Zr2Nb3SiCN3 (Cm)

This crystal was derived from Zr2Nb3C2N3 (Cm; itself made from NbN by substitution) by replacing 50% of the C by Si in an ordered pattern.

Structure relaxed by PBEsol in a DFT program. Relaxed separately: the machine-learned potential MACE-MPA-0.

Computing times, on virtual CPUs of a shared Intel Xeon (Granite Rapids) server
Method | k-points | One run
PBEsol | 10×10×5 | 3.3 min on 1 CPU
r2SCAN | 10×10×5 | 3.4 min on 1 CPU
MACE-MPA-0 | n/a | under 1 s on 1 CPU
One run is the wall time to compute the 10-atom cell from scratch, at fixed geometry with those k-points, plus any analysis of its bands, orbitals and charges, which differs between methods.

The density of states is a broadened average over interpolated bands, and can be 20% or more from the value at the Fermi level itself. The formation energy's elemental references include diamond-cubic C.

The crystal is monoclinic (Cm). Its primitive cell in extended XYZ format, in Å:
10
Lattice="5.3341 -1.5747 -0.1206 5.3341 1.5747 -0.1206 -4.0407 0 7.7242" pbc="T T T"
Si 5.011 0 2.93
C 1.739 0 4.863
N 6.63 0 7.467
N 7.889 0 1.235
N -1.243 0 6.145
Zr 8.319 0 3.861
Zr 5.635 0 5.579
Nb 3.799 0 0.552
Nb 1.165 0 1.622
Nb 2.843 0 6.781

Property | PBEsol | MACE-MPA-0
Formation energy (eV/atom) | −0.943 | −0.853
Volume per atom (Å³) | 12.82 | 12.79
Bulk modulus (GPa) | n/a | 213
Density of states within 0.4 eV of E_F (states/eV per atom) | 0.38 | n/a

It has no band gap in PBEsol, and the states at the Fermi level are mainly Nb d and Zr d.

At 0 K, MACE-MPA-0 finds a vibration that is very soft or unstable.